Cubic Ca2ZrPdO6 from first principles

Ca2ZrPdO6 was modelled from Ba2ZrPdO6 (Fm-3m) by replacing Ba by Ca.

We optimised the atoms and lattice with plane-wave HSE06 in VASP, keeping the symmetry. For comparison we relaxed it with r2SCAN (VASP), the machine-learned potential MACE-MPA-0 and OFR2 (VASP).

Computing times, on virtual CPUs of a shared Intel Xeon server
Method | k-points | One run
HSE06 (VASP) | 3×3×3 | not given
r2SCAN (VASP) | 5×5×5 | not given
OFR2 (VASP) | 5×5×5 | not given
TASK (GPAW) | 5×5×5 | 4.7 min on 2 CPUs
CAM-B3LYP (VASP) | 3×3×3 | not given
HSE06+BSE (VASP) | 6×6×6 | not given
MACE-MPA-0 | n/a | under 1 s on 1 CPU
PBEsol+DMFT (w2dynamics) | 12×12×12 | not given
One run is the wall time to compute the 10-atom cell from scratch, at fixed geometry with those k-points, plus any analysis of its bands, orbitals and charges, which differs between methods. Semilocal runs correct the energies, forces and stresses of HSE06 (VASP) for a coarse k-mesh, and a single run's time leaves them out. The time of a method with +BSE in its name includes its semilocal bands and screening, but not the run whose gap it borrows. DMFT's k-points and times are for primitive cells, which can have fewer atoms, and one run covers its bands and all the iterations of its loop.

A machine-learned potential finds that this structure, once disturbed, distorts and gains at least 108 meV per atom. OFR2 is an orbital-free form of r2SCAN, made for metals, which takes the density's Laplacian in place of the kinetic energy density. OFR2 typically makes a semiconductor's gap 1.0 eV too narrow. The HSE06 k-mesh is coarse, which can put its gap about 0.05 eV off.

The crystal is cubic, Fm-3m (No. 225), with a = 7.932 Å. Its sites are O 24e (0, 0, 0.244); Zr 4b (0, 0, 1/2); Pd 4a (0, 0, 0); Ca 8c (1/4, 1/4, 1/4). Zr has 6 O at 2.03 Å; Pd has 6 O at 1.94 Å.

At 0 K, PBEsol in the program GPAW finds it unstable, with imaginary vibration at the zone centre (down to 219i cm⁻¹).

Property | HSE06 | r2SCAN | MACE-MPA-0 | OFR2
Band gap (eV) | 3.36 | 1.85 | n/a | 1.63
Formation energy (eV/atom) | −2.373 | −2.547 | −2.368 | −2.391
Volume per atom (Å³) | 12.47 | 12.62 | 13.03 | 12.48
Harmonic-mean hole mass (m_e) | n/a | n/a | n/a | 1.92
Highest TO phonon at Γ (cm⁻¹) | n/a | n/a | 803 | n/a

In HSE06 the gap is direct. CAM-B3LYP typically makes a semiconductor's gap 2.5 eV too wide. The hybrid CAM-B3LYP in the program VASP disagrees on the band gap, giving 6.55 eV. Dynamical mean-field theory (PBEsol+DMFT in w2dynamics; U = 5.2 eV and J = 0.7 eV on Pd d; a static U of 8 eV on O p) describes the paramagnet at 600 K. Such results depend on U and J, and a gap is typically 0.6 eV off. The paramagnet is an insulator, whose states are 47% Pd d just below the gap and 54% just above. It has a gap of about 2.9 eV and no large unscreened d moment. Excitons were added by the Bethe-Salpeter equation (HSE06+BSE, in VASP), on r2SCAN bands moved rigidly to the gap of HSE06. In tests, such excitons' binding energies lay 10 to 90% above those of published calculations. The ions are held still. In a polar crystal their screening weakens the real binding, at times severalfold if it is well under 1 eV. In HSE06+BSE, the lowest direct exciton's binding energy is 0.81 eV. The binding energy counts from the smallest direct gap, and that exciton is dark or weak.